Computed properties of PbSn4S5 (I4)

The starting structure is a calculated one from the Alexandria database (agm003659588).

How was it computed?
The geometry is from HSE06 (our DFT code, 420 eV cutoff) under symmetry constraints. Single-point runs followed with r2SCAN+SOC (our DFT code). Values from r2SCAN (our DFT code) follow a separate relaxation.

Computing times, on virtual CPUs of a shared AMD EPYC server
Method | k-points | One run
HSE06 (our DFT code) | 5×5×5 | 1.8 min on 4 CPUs
r2SCAN (our DFT code) | 5×5×5 | 71 s on 1 CPU
r2SCAN+SOC (our DFT code) | 5×5×5 | 87 s on 2 CPUs
MS1 (VASP) | 5×5×5 | not given
HISS (our DFT code) | 3×3×3 | 96 s on 1 CPU
One run is the wall time to compute the 10-atom cell from scratch, at fixed geometry with those k-points, plus any analysis of its bands, orbitals and charges, which differs between methods. Semilocal runs correct the energies, forces and stresses of HISS (our DFT code) for a coarse k-mesh, and a single run's time leaves them out.

The formation energy's elemental references include the S8 molecule.

Where are the atoms?
data_PbSn4S5
_symmetry_space_group_name_H-M 'I4'
_symmetry_Int_Tables_number 79
_cell_length_a 9.262
_cell_length_b 9.262
_cell_length_c 5.906
_cell_angle_alpha 90
_cell_angle_beta 90
_cell_angle_gamma 90
loop_
_atom_site_label
_atom_site_fract_x
_atom_site_fract_y
_atom_site_fract_z
S1 0 0 0.5034
S2 0.0998 0.3048 0.0353
Sn1 0.0984 0.2997 0.4907
Pb1 0 0 0.9968

Sn has 6 S at 2.69 to 3.22 Å; Pb has 6 S at 2.91 to 2.99 Å.

What does the calculation predict?
Property | HSE06 | r2SCAN | r2SCAN+SOC
Band gap (eV) | 0.54 | 0.45 | 0.21
Formation energy (eV/atom) | −0.396 | −0.469 | n/a
Volume per atom (Å³) | 25.33 | 25.36 | n/a
Harmonic-mean electron mass (m_e) | n/a | 0.210 | n/a
Harmonic-mean hole mass (m_e) | n/a | 0.37 | n/a

In HSE06 the gap is nearly direct.

What is known of its stability?
The polar vibrations of monochalcogenides of Ge, Sn or Pb are sensitive to the pseudopotential, the basis and, with a narrow gap or none, the k-mesh. Under one functional, two programs can differ on them by tens of cm⁻¹, and even on whether the cell is stable, so a difference between methods needn't come from the functional. At 0 K, PBEsol in our DFT code finds no imaginary vibration at the zone centre, though the machine-learned potential MACE-MPA-0 finds it unstable against strain.